VMoO5 (Amm2)

This crystal was modelled from TiMoO5 (Pm; itself made from Ta2O5 by substitution) by replacing Ti by V.

How was it computed?
PBE: plane-wave DFT (VASP), gave the structure
CHGNet 0.3.0: machine-learned potential, relaxed for itself

Computing times, on virtual CPUs of a shared server
Method | k-points | One run
PBE (VASP) | 11×11×6 | 4.7 min on 4 CPUs
CHGNet 0.3.0 | n/a | under 1 s on 1 CPU
One run is the wall time to compute the 7-atom cell from scratch, at fixed geometry with those k-points, plus any analysis of its bands, orbitals and charges, which differs between methods.

A machine-learned potential finds that this structure, once disturbed, distorts and gains at least 38 meV per atom. PBE often misses the gap of magnetic compounds like this one. The density of states is a broadened average over interpolated bands, and can be 20% or more from the value at the Fermi level itself. Bulk VMoO5 was computed with parallel spins. At its relaxed geometry under PBE, one antiparallel start ends about 40 meV per magnetic atom higher, and no other order was tried.

Where are the atoms?
The crystal is orthorhombic (Amm2). Its primitive cell in extended XYZ format, in Å:
7
Lattice="3.7255 0 -0.0291 0 3.7337 0 -1.8133 0 6.3418" pbc="T T T"
O 0.971 1.867 5.017
O 0.942 1.867 1.313
O -0.888 0 5.502
O 2.8 0 0.774
O 0.956 0 3.167
V 0.942 0 1.329
Mo 0.97 0 4.993

What does the calculation predict?
Property | Method and value
Formation energy (eV/atom) | PBE gives −2.071
Spin moment per atom (μB) | PBE gives 0.09
Volume per atom (Å³) | PBE gives 12.57, CHGNet 0.3.0 gives 13.17
Density of states at E_F (states/eV per atom) | PBE gives 0.35

It has no band gap in PBE, and the states at the Fermi level are mainly V d and Mo d.

What is known of its stability?
At 0 K, CHGNet 0.3.0 finds it unstable, with imaginary vibration at the zone centre (down to 347i cm⁻¹).